Relaxed structures: Lu5Se4S

Biaxial strain was applied to Lu5Se4S in the (001) plane. Positive strain is tensile. The atoms and the rest of the lattice relaxed, so that the only stress is the imposed one.

Lu5Se4S (I4/mmm), relaxed in r2SCAN:
{"group": "I4/mmm", "cell": {"a": 3.895, "c": 28.494}, "sites": [["Lu", "2a", 0, 0, 0], ["Lu", "4e", 0, 0, 0.2091], ["Lu", "4e", 0, 0, 0.4098], ["S", "2b", 0, 0, 0.5], ["Se", "4e", 0, 0, 0.1019], ["Se", "4e", 0, 0, 0.3079]]}

Lu5Se4S (I4/mmm), -1% biaxial strain in the (001) plane, relaxed in r2SCAN:
{"group": "I4/mmm", "cell": {"a": 3.855, "c": 28.759}, "sites": [["Lu", "2a", 0, 0, 0], ["Lu", "4e", 0, 0, 0.2106], ["Lu", "4e", 0, 0, 0.4109], ["S", "2b", 0, 0, 0.5], ["Se", "4e", 0, 0, 0.1018], ["Se", "4e", 0, 0, 0.3089]]}

Lu5Se4S (I4/mmm), -1% biaxial strain in the (001) plane, relaxed in PBEsol:
{"group": "I4/mmm", "cell": {"a": 3.826, "c": 28.22}, "sites": [["Lu", "2a", 0, 0, 0], ["Lu", "4e", 0, 0, 0.2089], ["Lu", "4e", 0, 0, 0.4099], ["S", "2b", 0, 0, 0.5], ["Se", "4e", 0, 0, 0.1027], ["Se", "4e", 0, 0, 0.3079]]}

Lu5Se4S (I4/mmm), -2% biaxial strain in the (001) plane, relaxed in r2SCAN:
{"group": "I4/mmm", "cell": {"a": 3.817, "c": 29.007}, "sites": [["Lu", "2a", 0, 0, 0], ["Lu", "4e", 0, 0, 0.2117], ["Lu", "4e", 0, 0, 0.4117], ["S", "2b", 0, 0, 0.5], ["Se", "4e", 0, 0, 0.1017], ["Se", "4e", 0, 0, 0.3097]]}

Lu5Se4S (I4/mmm), -2% biaxial strain in the (001) plane, relaxed in PBEsol:
{"group": "I4/mmm", "cell": {"a": 3.787, "c": 28.483}, "sites": [["Lu", "2a", 0, 0, 0], ["Lu", "4e", 0, 0, 0.2104], ["Lu", "4e", 0, 0, 0.411], ["S", "2b", 0, 0, 0.5], ["Se", "4e", 0, 0, 0.1031], ["Se", "4e", 0, 0, 0.309]]}

Lu5Se4S (I4/mmm), -3% biaxial strain in the (001) plane, relaxed in r2SCAN:
{"group": "I4/mmm", "cell": {"a": 3.778, "c": 29.256}, "sites": [["Lu", "2a", 0, 0, 0], ["Lu", "4e", 0, 0, 0.2127], ["Lu", "4e", 0, 0, 0.4126], ["S", "2b", 0, 0, 0.5], ["Se", "4e", 0, 0, 0.1015], ["Se", "4e", 0, 0, 0.3103]]}

Lu5Se4S (I4/mmm), -3% biaxial strain in the (001) plane, relaxed in PBEsol:
{"group": "I4/mmm", "cell": {"a": 3.749, "c": 28.704}, "sites": [["Lu", "2a", 0, 0, 0], ["Lu", "4e", 0, 0, 0.2114], ["Lu", "4e", 0, 0, 0.4118], ["S", "2b", 0, 0, 0.5], ["Se", "4e", 0, 0, 0.1033], ["Se", "4e", 0, 0, 0.3097]]}

Lu5Se4S (I4/mmm), -3% biaxial strain in the (001) plane, other dimensions held, relaxed in r2SCAN:
{"group": "I4/mmm", "cell": {"a": 3.778, "c": 28.505}, "sites": [["Lu", "2a", 0, 0, 0], ["Lu", "4e", 0, 0, 0.2109], ["Lu", "4e", 0, 0, 0.4109], ["S", "2b", 0, 0, 0.5], ["Se", "4e", 0, 0, 0.1026], ["Se", "4e", 0, 0, 0.3095]]}

Lu5Se4S (I4/mmm), -3% biaxial strain in the (001) plane, other dimensions held, relaxed in PBEsol:
{"group": "I4/mmm", "cell": {"a": 3.749, "c": 28.006}, "sites": [["Lu", "2a", 0, 0, 0], ["Lu", "4e", 0, 0, 0.2099], ["Lu", "4e", 0, 0, 0.4103], ["S", "2b", 0, 0, 0.5], ["Se", "4e", 0, 0, 0.1036], ["Se", "4e", 0, 0, 0.3089]]}
